Relaxed structures: TiPtS4

In TiPtS4, every Ti atom was replaced by V, Hf or W. Each began in the structure of TiPtS4, and the atoms and the lattice relaxed within its symmetry.

TiPtS4 (P-3m1), relaxed in r2SCAN+rVV10 (VASP):
{"group": "P-3m1", "cell": {"a": 3.485, "c": 11.024}, "sites": [["Pt", "1b", 0, 0, 0.5], ["S", "2d", "1/3", "2/3", 0.125], ["S", "2d", "1/3", "2/3", 0.6148], ["Ti", "1a", 0, 0, 0]]}

HfPtS4 (P-3m1), relaxed in r2SCAN+rVV10 (VASP):
{"group": "P-3m1", "cell": {"a": 3.579, "c": 11.14}, "sites": [["Hf", "1a", 0, 0, 0], ["Pt", "1b", 0, 0, 0.5], ["S", "2d", "1/3", "2/3", 0.1307], ["S", "2d", "1/3", "2/3", 0.6089]]}

WPtS4 (P-3m1), unstable to distortion according to a learned potential, relaxed in r2SCAN+rVV10 (VASP):
{"group": "P-3m1", "cell": {"a": 3.406, "c": 11.232}, "sites": [["Pt", "1b", 0, 0, 0.5], ["S", "2d", "1/3", "2/3", 0.1291], ["S", "2d", "1/3", "2/3", 0.6168], ["W", "1a", 0, 0, 0]]}

WPtS4 (P-3m1), unstable to distortion according to a learned potential, relaxed in rev-vdW-DF2 (VASP):
{"group": "P-3m1", "cell": {"a": 3.412, "c": 11.037}, "sites": [["Pt", "1b", 0, 0, 0.5], ["S", "2d", "1/3", "2/3", 0.1326], ["S", "2d", "1/3", "2/3", 0.6199], ["W", "1a", 0, 0, 0]]}

HfPtS4 (P-3m1), held on the lattice of TiPtS4, relaxed in r2SCAN+rVV10 (VASP):
{"group": "P-3m1", "cell": {"a": 3.485, "c": 11.022}, "sites": [["Hf", "1a", 0, 0, 0], ["Pt", "1b", 0, 0, 0.5], ["S", "2d", "1/3", "2/3", 0.1354], ["S", "2d", "1/3", "2/3", 0.6142]]}

HfPtS4 (P-3m1), held on the lattice of TiPtS4, relaxed in rev-vdW-DF2 (VASP):
{"group": "P-3m1", "cell": {"a": 3.49, "c": 10.757}, "sites": [["Hf", "1a", 0, 0, 0], ["Pt", "1b", 0, 0, 0.5], ["S", "2d", "1/3", "2/3", 0.1398], ["S", "2d", "1/3", "2/3", 0.6176]]}
